Relaxed structures: EuSiCO

In EuSiCO, every Eu atom was replaced by Sr, Ba, Yb or Pb. Each began in the structure of EuSiCO, and the atoms and the lattice relaxed within its symmetry.

PbSiCO (P3m1), unstable to distortion according to a learned potential, relaxed in PBEsol (VASP):
{"group": "P3m1", "cell": {"a": 3.238, "c": 7.57}, "sites": [["C", "1a", 0, 0, 0.7792], ["O", "1c", "2/3", "1/3", 0.4674], ["Pb", "1c", "2/3", "1/3", 0.9539], ["Si", "1a", 0, 0, 0.5496]]}

YbSiCO (P3m1), held on the lattice of EuSiCO, relaxed in PBEsol (VASP):
{"group": "P3m1", "cell": {"a": 3.673, "c": 5.423}, "sites": [["C", "1a", 0, 0, 0.832], ["O", "1c", "2/3", "1/3", 0.4139], ["Si", "1a", 0, 0, 0.5146], ["Yb", "1c", "2/3", "1/3", 0.9895]]}
